Relaxed structures: AgO4I

Biaxial strain was applied to AgO4I in the (001) plane. Positive strain is tensile. Indices refer to the conventional cell of the ordered crystal (I-42m). The atoms and the rest of the lattice relaxed, so that the only stress is the imposed one.

AgO4I (I-42m), relaxed in PBE+D3(BJ) (GPAW) (doubtful):
{"group": "I-42m", "cell": {"a": 5.219, "c": 7.21}, "sites": [["Ag", "2b", 0, 0, 0.5], ["I", "2a", 0, 0, 0], ["O", "8i", 0.2052, 0.2052, 0.8544]]}

AgO4I (I-42m), +0.8% biaxial strain in the (001) plane, relaxed in PBE+D3(BJ) (GPAW) (doubtful):
{"group": "I-42m", "cell": {"a": 5.261, "c": 7.137}, "sites": [["Ag", "2b", 0, 0, 0.5], ["I", "2a", 0, 0, 0], ["O", "8i", 0.2038, 0.2038, 0.8533]]}

AgO4I (I-42m), +1.6% biaxial strain in the (001) plane, relaxed in PBE+D3(BJ) (GPAW) (doubtful):
{"group": "I-42m", "cell": {"a": 5.303, "c": 7.067}, "sites": [["Ag", "2b", 0, 0, 0.5], ["I", "2a", 0, 0, 0], ["O", "8i", 0.2023, 0.2023, 0.852]]}

AgO4I (I-42m), +2.4% biaxial strain in the (001) plane, relaxed in PBE+D3(BJ) (GPAW) (doubtful):
{"group": "I-42m", "cell": {"a": 5.345, "c": 6.997}, "sites": [["Ag", "2b", 0, 0, 0.5], ["I", "2a", 0, 0, 0], ["O", "8i", 0.2007, 0.2007, 0.8505]]}

AgO4I (I-42m), +2.4% biaxial strain in the (001) plane, other dimensions held, relaxed in PBE+D3(BJ) (GPAW) (doubtful):
{"group": "I-42m", "cell": {"a": 5.345, "c": 7.21}, "sites": [["Ag", "2b", 0, 0, 0.5], ["I", "2a", 0, 0, 0], ["O", "8i", 0.2009, 0.2009, 0.8551]]}
